Relaxed structures: Al2AsSb

In Al2AsSb, a fraction x of the Sb atoms was replaced by P. Every composition used one cell of 12 atoms with 3 of these sites, and the atoms and the lattice relaxed.

Al6As3Sb2P (Cm), relaxed in PBEsol (VASP):
{"group": "Cm", "cell": {"a": 7.105, "b": 12.318, "c": 7.104, "beta": 109.35}, "sites": [["Al", "2a", 0.0028, 0, 0.0103], ["Al", "2a", 0.4791, 0, 0.5063], ["Al", "4b", 0.0143, 0.1519, 0.5093], ["Al", "4b", 0.4947, 0.1674, 0.9823], ["As", "2a", 0.126, 0.5, 0.875], ["As", "4b", 0.1249, 0.1627, 0.876], ["P", "2a", 0.125, 0, 0.3725], ["Sb", "4b", 0.1247, 0.3315, 0.3752]]}

Al6As3SbP2 (Cm), relaxed in PBEsol (VASP):
{"group": "Cm", "cell": {"a": 6.962, "b": 12.069, "c": 6.957, "beta": 109.37}, "sites": [["Al", "2a", 0.3281, 0, 0.9803], ["Al", "2a", 0.3571, 0.5, 0.5015], ["Al", "4b", 0.3211, 0.1814, 0.4994], ["Al", "4b", 0.3361, 0.3339, 0.0092], ["As", "2a", 0.457, 0.5, 0.8753], ["As", "4b", 0.4591, 0.1707, 0.8745], ["P", "4b", 0.4586, 0.3348, 0.3746], ["Sb", "2a", 0.458, 0, 0.3773]]}
